Relaxed structures: Ga3Al2As5

In Ga3Al2As5, one As atom in 15 (site 5 of 5) was replaced by C or P. All runs used one cell of 30 atoms, in which the atoms and the lattice relaxed.

Ga3Al2As5 (Cm), relaxed in PBEsol (VASP):
{"group": "Cm", "cell": {"a": 13.3, "b": 4.011, "c": 9.822, "beta": 119.51}, "sites": [["Al", "2a", 0.3, 0.5, 0.2002], ["Al", "2a", 0.4998, 0.5, 0.0002], ["As", "2a", 0, 0, 0.7499], ["As", "2a", 0.0999, 0.5, 0.1504], ["As", "2a", 0.2004, 0, 0.5501], ["As", "2a", 0.2995, 0.5, 0.9494], ["As", "2a", 0.4002, 0, 0.35], ["Ga", "2a", 0.1003, 0.5, 0.4008], ["Ga", "2a", 0.1996, 0, 0.7991], ["Ga", "2a", 0.4003, 0, 0.5999]]}

C substituting for As (site 5 of 5) in Ga3Al2As5 (Cm), 1 in 15, relaxed in PBEsol (VASP):
30
Lattice="6.5587 -5.9161 0.0098 6.5587 5.9161 0.0098 -4.7574 0 8.4273" pbc="T T T"
Al 6.517 -1.963 0.026
Al 6.517 1.963 0.026
As 8.943 -1.955 0.336
As 8.943 1.955 0.336
As 2.424 0 0.427
Ga 3.021 -2.023 1.674
Ga 9.445 0 1.705
Ga 3.021 2.023 1.674
As 11.874 0 2.119
As 5.394 -1.926 2.209
As 5.394 1.926 2.209
Ga 5.991 -3.971 3.409
Ga 5.991 3.971 3.409
Ga 5.77 0 3.747
As 1.853 -1.921 3.816
As 8.251 0 3.842
As 1.853 1.921 3.816
Ga 2.403 -3.946 5.074
Ga 2.809 0 5.102
Ga 2.403 3.946 5.074
As 4.79 -3.868 5.527
C 4.782 0 5.501
As 4.79 3.868 5.527
Al 5.273 -1.635 6.536
Al 5.273 1.635 6.536
Al -1.129 0 6.717
As 1.288 0 7.084
As 1.104 -3.954 7.152
As 1.104 3.954 7.152
Al -4.744 0 8.406

P substituting for As (site 5 of 5) in Ga3Al2As5 (Cm), 1 in 15, relaxed in PBEsol (VASP):
30
Lattice="6.6324 -6.0006 -0.0013 6.6324 6.0006 -0.0013 -4.8252 0 8.5254" pbc="T T T"
Al 6.625 -1.998 0.002
Al 6.625 1.998 0.002
As 9.044 -1.994 0.41
As 2.425 0 0.43
As 9.044 1.994 0.41
Ga 3.023 -2.01 1.704
Ga 9.626 0 1.712
Ga 3.023 2.01 1.704
As 12.046 0 2.128
As 5.43 -1.996 2.151
As 5.43 1.996 2.151
Ga 6.029 -4.009 3.416
Ga 6.029 4.009 3.416
Ga 5.993 0 3.467
As 1.818 -1.995 3.835
As 8.419 0 3.846
As 1.818 1.995 3.835
Ga 2.413 -3.999 5.111
Ga 2.478 0 5.108
Ga 2.413 3.999 5.111
As 4.823 -3.987 5.545
P 4.819 0 5.535
As 4.823 3.987 5.545
Al 5.409 -1.944 6.782
Al -1.195 0 6.815
Al 5.409 1.944 6.782
As 1.192 -4.004 7.241
As 1.226 0 7.227
As 1.192 4.004 7.241
Al -4.819 0 8.523
